Relaxed structures: HfZrMo4O16

Biaxial strain was applied to HfZrMo4O16 in the (001) plane. Positive strain is tensile. Indices refer to the conventional cell of the ordered crystal (Pm). The atoms and the rest of the lattice relaxed, so that the only stress is the imposed one.

HfZrMo4O16 (Pm), -0.8% biaxial strain in the (001) plane, relaxed in r2SCAN (VASP):
{"group": "Pm", "cell": {"a": 7.256, "b": 5.844, "c": 9.223, "beta": 90.03}, "sites": [["Hf", "1a", 0.2372, 0, 0.0009], ["Mo", "1a", 0.0837, 0, 0.3997], ["Mo", "1a", 0.5415, 0, 0.679], ["Mo", "1b", 0.4563, 0.5, 0.1736], ["Mo", "1b", 0.9194, 0.5, 0.9016], ["O", "1a", 0.1284, 0, 0.2099], ["O", "1a", 0.2847, 0, 0.497], ["O", "1a", 0.3412, 0, 0.7964], ["O", "1a", 0.7205, 0, 0.7975], ["O", "1b", 0.2759, 0.5, 0.2907], ["O", "1b", 0.6541, 0.5, 0.2942], ["O", "1b", 0.7175, 0.5, 0.9977], ["O", "1b", 0.8756, 0.5, 0.712], ["O", "2c", 0.0531, 0.2548, 0.9496], ["O", "2c", 0.4196, 0.2425, 0.0709], ["O", "2c", 0.5793, 0.2565, 0.5757], ["O", "2c", 0.9494, 0.244, 0.4478], ["Zr", "1b", 0.7614, 0.5, 0.5001]]}

HfZrMo4O16 (Pm), -0.8% biaxial strain in the (001) plane, relaxed in PBEsol (Quantum ESPRESSO):
{"group": "Pm", "cell": {"a": 7.235, "b": 5.841, "c": 9.21, "beta": 90.0}, "sites": [["Hf", "1a", 0.2377, 0, 0.999], ["Mo", "1a", 0.0836, 0, 0.5991], ["Mo", "1a", 0.5403, 0, 0.3234], ["Mo", "1b", 0.4586, 0.5, 0.8265], ["Mo", "1b", 0.9181, 0.5, 0.0983], ["O", "1a", 0.1288, 0, 0.7889], ["O", "1a", 0.2848, 0, 0.5011], ["O", "1a", 0.3409, 0, 0.2047], ["O", "1a", 0.7202, 0, 0.205], ["O", "1b", 0.2779, 0.5, 0.7088], ["O", "1b", 0.6566, 0.5, 0.7058], ["O", "1b", 0.7167, 0.5, 0.0004], ["O", "1b", 0.8725, 0.5, 0.2877], ["O", "2c", 0.052, 0.2549, 0.0507], ["O", "2c", 0.4211, 0.2424, 0.9289], ["O", "2c", 0.5785, 0.2572, 0.4261], ["O", "2c", 0.9496, 0.2444, 0.5511], ["Zr", "1b", 0.761, 0.5, 0.4998]]}

HfZrMo4O16 (Pm), +0.8% biaxial strain in the (001) plane, relaxed in r2SCAN (VASP):
{"group": "Pm", "cell": {"a": 7.374, "b": 5.938, "c": 9.119, "beta": 90.04}, "sites": [["Hf", "1a", 0.2388, 0, 0.0008], ["Mo", "1a", 0.0762, 0, 0.4014], ["Mo", "1a", 0.5457, 0, 0.6779], ["Mo", "1b", 0.4515, 0.5, 0.1732], ["Mo", "1b", 0.9272, 0.5, 0.9033], ["O", "1a", 0.1285, 0, 0.2105], ["O", "1a", 0.2726, 0, 0.5015], ["O", "1a", 0.3491, 0, 0.7973], ["O", "1a", 0.7227, 0, 0.7966], ["O", "1b", 0.2731, 0.5, 0.2903], ["O", "1b", 0.6459, 0.5, 0.2955], ["O", "1b", 0.7299, 0.5, 0.002], ["O", "1b", 0.8758, 0.5, 0.7126], ["O", "2c", 0.0592, 0.2557, 0.9478], ["O", "2c", 0.4174, 0.2447, 0.0699], ["O", "2c", 0.5814, 0.2542, 0.5739], ["O", "2c", 0.9434, 0.2429, 0.4459], ["Zr", "1b", 0.7601, 0.5, 0.5002]]}

HfZrMo4O16 (Pm), +0.8% biaxial strain in the (001) plane, relaxed in PBEsol (Quantum ESPRESSO):
{"group": "Pm", "cell": {"a": 7.352, "b": 5.935, "c": 9.104, "beta": 90.01}, "sites": [["Hf", "1a", 0.239, 0, 0.0009], ["Mo", "1a", 0.0763, 0, 0.4028], ["Mo", "1a", 0.5444, 0, 0.6755], ["Mo", "1b", 0.4542, 0.5, 0.1727], ["Mo", "1b", 0.9256, 0.5, 0.9037], ["O", "1a", 0.1286, 0, 0.2118], ["O", "1a", 0.2735, 0, 0.503], ["O", "1a", 0.3484, 0, 0.796], ["O", "1a", 0.7217, 0, 0.7944], ["O", "1b", 0.276, 0.5, 0.2908], ["O", "1b", 0.6488, 0.5, 0.2952], ["O", "1b", 0.7281, 0.5, 0.0035], ["O", "1b", 0.873, 0.5, 0.7131], ["O", "2c", 0.0576, 0.2559, 0.948], ["O", "2c", 0.4186, 0.2447, 0.0697], ["O", "2c", 0.581, 0.2548, 0.5721], ["O", "2c", 0.944, 0.2433, 0.4475], ["Zr", "1b", 0.76, 0.5, 0.5002]]}

HfZrMo4O16 (Pm), +1.6% biaxial strain in the (001) plane, relaxed in r2SCAN (VASP):
{"group": "Pm", "cell": {"a": 7.432, "b": 5.985, "c": 9.072, "beta": 90.05}, "sites": [["Hf", "1a", 0.2397, 0, 0.0007], ["Mo", "1a", 0.0714, 0, 0.4013], ["Mo", "1a", 0.5494, 0, 0.6784], ["Mo", "1b", 0.4475, 0.5, 0.1742], ["Mo", "1b", 0.9322, 0.5, 0.9032], ["O", "1a", 0.1275, 0, 0.2101], ["O", "1a", 0.2651, 0, 0.503], ["O", "1a", 0.3544, 0, 0.7982], ["O", "1a", 0.7258, 0, 0.7968], ["O", "1b", 0.2699, 0.5, 0.291], ["O", "1b", 0.6406, 0.5, 0.2965], ["O", "1b", 0.7376, 0.5, 0.0035], ["O", "1b", 0.8767, 0.5, 0.7122], ["O", "2c", 0.0632, 0.2561, 0.946], ["O", "2c", 0.4158, 0.2458, 0.0704], ["O", "2c", 0.5828, 0.253, 0.5739], ["O", "2c", 0.9395, 0.2423, 0.4442], ["Zr", "1b", 0.7594, 0.5, 0.5001]]}

HfZrMo4O16 (Pm), +1.6% biaxial strain in the (001) plane, relaxed in PBEsol (Quantum ESPRESSO):
{"group": "Pm", "cell": {"a": 7.41, "b": 5.982, "c": 9.058, "beta": 90.01}, "sites": [["Hf", "1a", 0.2397, 0, 0.0008], ["Mo", "1a", 0.0716, 0, 0.4027], ["Mo", "1a", 0.5481, 0, 0.676], ["Mo", "1b", 0.4503, 0.5, 0.1735], ["Mo", "1b", 0.9304, 0.5, 0.9036], ["O", "1a", 0.1274, 0, 0.2114], ["O", "1a", 0.2664, 0, 0.5042], ["O", "1a", 0.3534, 0, 0.7968], ["O", "1a", 0.7245, 0, 0.7949], ["O", "1b", 0.273, 0.5, 0.2914], ["O", "1b", 0.6437, 0.5, 0.2961], ["O", "1b", 0.7354, 0.5, 0.0049], ["O", "1b", 0.8741, 0.5, 0.7127], ["O", "2c", 0.0615, 0.2564, 0.9464], ["O", "2c", 0.417, 0.2459, 0.0701], ["O", "2c", 0.5826, 0.2535, 0.5722], ["O", "2c", 0.9402, 0.2427, 0.4459], ["Zr", "1b", 0.7594, 0.5, 0.5002]]}

HfZrMo4O16 (Pm), +1.6% biaxial strain in the (001) plane, other dimensions held, relaxed in r2SCAN (VASP):
{"group": "Pm", "cell": {"a": 7.432, "b": 5.985, "c": 9.169, "beta": 90.04}, "sites": [["Hf", "1a", 0.2407, 0, 0.0017], ["Mo", "1a", 0.0684, 0, 0.3983], ["Mo", "1a", 0.5519, 0, 0.6811], ["Mo", "1b", 0.4452, 0.5, 0.1768], ["Mo", "1b", 0.935, 0.5, 0.9003], ["O", "1a", 0.1258, 0, 0.2088], ["O", "1a", 0.2608, 0, 0.5004], ["O", "1a", 0.3582, 0, 0.8011], ["O", "1a", 0.7301, 0, 0.7963], ["O", "1b", 0.2659, 0.5, 0.2906], ["O", "1b", 0.6371, 0.5, 0.2992], ["O", "1b", 0.7419, 0.5, 0.0012], ["O", "1b", 0.8781, 0.5, 0.711], ["O", "2c", 0.0662, 0.2563, 0.9436], ["O", "2c", 0.4157, 0.2462, 0.0732], ["O", "2c", 0.583, 0.2525, 0.5767], ["O", "2c", 0.9364, 0.2422, 0.4417], ["Zr", "1b", 0.7584, 0.5, 0.5011]]}

HfZrMo4O16 (Pm), +1.6% biaxial strain in the (001) plane, other dimensions held, relaxed in PBEsol (Quantum ESPRESSO):
{"group": "Pm", "cell": {"a": 7.41, "b": 5.982, "c": 9.155, "beta": 90.0}, "sites": [["Hf", "1a", 0.2408, 0, 0.0018], ["Mo", "1a", 0.0685, 0, 0.3997], ["Mo", "1a", 0.5507, 0, 0.6787], ["Mo", "1b", 0.4479, 0.5, 0.1762], ["Mo", "1b", 0.9333, 0.5, 0.9007], ["O", "1a", 0.1259, 0, 0.2101], ["O", "1a", 0.2616, 0, 0.5019], ["O", "1a", 0.3574, 0, 0.7997], ["O", "1a", 0.729, 0, 0.7943], ["O", "1b", 0.2688, 0.5, 0.291], ["O", "1b", 0.64, 0.5, 0.2989], ["O", "1b", 0.7401, 0.5, 0.0027], ["O", "1b", 0.8754, 0.5, 0.7115], ["O", "2c", 0.0646, 0.2565, 0.9438], ["O", "2c", 0.417, 0.2463, 0.0729], ["O", "2c", 0.5826, 0.2531, 0.575], ["O", "2c", 0.9369, 0.2426, 0.4433], ["Zr", "1b", 0.7583, 0.5, 0.5012]]}
